Relaxed structures: Sr3HfTi2O9

In Sr3HfTi2O9, every Ti atom was replaced by Zr or Sn. Each began in the structure of Sr3HfTi2O9, and the atoms and the lattice relaxed within its symmetry.

Sr3HfZr2O9 (P4/mmm), held on the lattice of Sr3HfTi2O9, relaxed in r2SCAN (VASP):
{"group": "P4/mmm", "cell": {"a": 3.994, "c": 11.892}, "sites": [["Hf", "1d", 0.5, 0.5, 0.5], ["O", "1c", 0.5, 0.5, 0], ["O", "2e", 0, 0.5, 0.5], ["O", "2h", 0.5, 0.5, 0.3347], ["O", "4i", 0, 0.5, 0.1672], ["Sr", "1a", 0, 0, 0], ["Sr", "2g", 0, 0, 0.3344], ["Zr", "2h", 0.5, 0.5, 0.1673]]}

Sr3HfZr2O9 (P4/mmm), held on the lattice of Sr3HfTi2O9, relaxed in PBEsol (VASP):
{"group": "P4/mmm", "cell": {"a": 3.981, "c": 11.844}, "sites": [["Hf", "1d", 0.5, 0.5, 0.5], ["O", "1c", 0.5, 0.5, 0], ["O", "2e", 0, 0.5, 0.5], ["O", "2h", 0.5, 0.5, 0.3344], ["O", "4i", 0, 0.5, 0.1671], ["Sr", "1a", 0, 0, 0], ["Sr", "2g", 0, 0, 0.3341], ["Zr", "2h", 0.5, 0.5, 0.1672]]}
